Orthorhombic Hf3Zr4Sn from first principles

The starting structure is that of HfZr (P-6m2), with 1/4 of the Hf replaced by Sn in one ordered arrangement.

How was it computed?
VASP relaxed the cell in PBE, with PBE PAW potentials (Zr_sv, Sn_d, Hf_pv), a 450 eV cutoff, Gaussian smearing of 0.1 eV. A copy was also relaxed with the machine-learned potential MACE-MPA-0.

Computing times, on virtual CPUs of a shared server
Method | k-points | One run
PBE (VASP) | 12×4×7 | 2.7 min on 4 CPUs
MACE-MPA-0 | n/a | under 1 s on 1 CPU
One run is the wall time to compute the 8-atom cell from scratch, at fixed geometry with those k-points, plus any analysis of its bands, orbitals and charges, which differs between methods.

The density of states is a broadened average over interpolated bands, and can be 20% or more from the value at the Fermi level itself.

Where are the atoms?
data_Hf3Zr4Sn
_symmetry_space_group_name_H-M 'Pmm2'
_symmetry_Int_Tables_number 25
_cell_length_a 3.23
_cell_length_b 10.204
_cell_length_c 5.537
_cell_angle_alpha 90
_cell_angle_beta 90
_cell_angle_gamma 90
loop_
_atom_site_label
_atom_site_fract_x
_atom_site_fract_y
_atom_site_fract_z
Zr1 0.5 0.2552 0.0027
Zr2 0 0.248 0.5026
Sn1 0.5 0 0.6722
Hf1 0 0.5 0.1648
Hf2 0 0 0.1636
Hf3 0.5 0.5 0.6553

What does the calculation predict?
Property | Method and value
Formation energy (eV/atom) | PBE gives −0.106, MACE-MPA-0 gives −0.113
Volume per atom (Å³) | PBE gives 22.81, MACE-MPA-0 gives 22.68
Bulk modulus (GPa) | MACE-MPA-0 gives 102
Density of states at E_F (states/eV per atom) | PBE gives 0.97

It has no band gap in PBE, and the states at the Fermi level are mainly Zr d and Hf d.

What is known of its stability?
At 0 K, MACE-MPA-0 finds no imaginary vibration in a supercell of 64 atoms.